NbAlF5 (Immm)

NbAlF5 was built from VAlF5 (Immm) by replacing V by Nb.

VASP relaxed the cell in r2SCAN, with PBE PAW potentials (F, Al, Nb_sv), a 520 eV cutoff, Gaussian smearing of 0.1 eV. That geometry also served for RPA@r2SCAN (VASP). A copy was also relaxed with PBEsol (GPAW) and the machine-learned potential MACE-MPA-0.

Computing times, on virtual CPUs of a shared Intel Xeon server
Method | k-points | One run
r2SCAN (VASP) | 11×11×11 | not given
r2SCAN (GPAW) | 11×11×11 | 4.8 min on 8 CPUs
PBEsol (GPAW) | 11×11×11 | 2.8 min on 6 CPUs
mBEEF (VASP) | 11×11×11 | not given
RPA@r2SCAN (VASP) | n/a | not given
MACE-MPA-0 | n/a | under 1 s on 1 CPU
One run is the wall time to compute the 7-atom cell from scratch, at fixed geometry with those k-points, plus any analysis of its bands, orbitals and charges, which differs between methods. The RPA's time for a cell covers about twenty starts of its program, on the primitive cell and several k-meshes, which count as one run.

The RPA's numerical error is about 5 meV per atom in a crystal with a clear gap and 15 in one without (40 in a magnetic metal), or at times three times that, so it doesn't resolve smaller differences. The density of states is a broadened average over interpolated bands, and can be 20% or more from the value at the Fermi level itself. A review of the runs doubts the formation energy, band gap, density of states and volume per atom from r2SCAN (VASP), PBEsol (GPAW), mBEEF (VASP) and RPA@r2SCAN (VASP), as a missing or small moment may come from starting with too little spin, or none.

data_NbAlF5
_symmetry_space_group_name_H-M 'Immm'
_symmetry_Int_Tables_number 71
_cell_length_a 3.391
_cell_length_b 6.83
_cell_length_c 7.844
_cell_angle_alpha 90
_cell_angle_beta 90
_cell_angle_gamma 90
loop_
_atom_site_label
_atom_site_fract_x
_atom_site_fract_y
_atom_site_fract_z
F1 0.5 0 0
F2 0 0.2689 0
F3 0 0 0.2281
Al1 0 0 0
Nb1 0 0 0.5

At 0 K, MACE-MPA-0 finds it unstable against strain.

Property | Method and value
Formation energy (eV/atom) | r2SCAN gives −2.929, PBEsol gives −2.579, RPA@r2SCAN gives −2.884
Volume per atom (Å³) | r2SCAN gives 12.98, PBEsol gives 12.97, MACE-MPA-0 gives 13.58
Density of states at E_F (states/eV per atom) | r2SCAN gives 0.94, PBEsol gives 0.95

It has no band gap in r2SCAN, and the states at the Fermi level are mainly Nb d. PBEsol+DMFT in the program w2dynamics has no result, as its moments came out too far above those with which the cell was relaxed.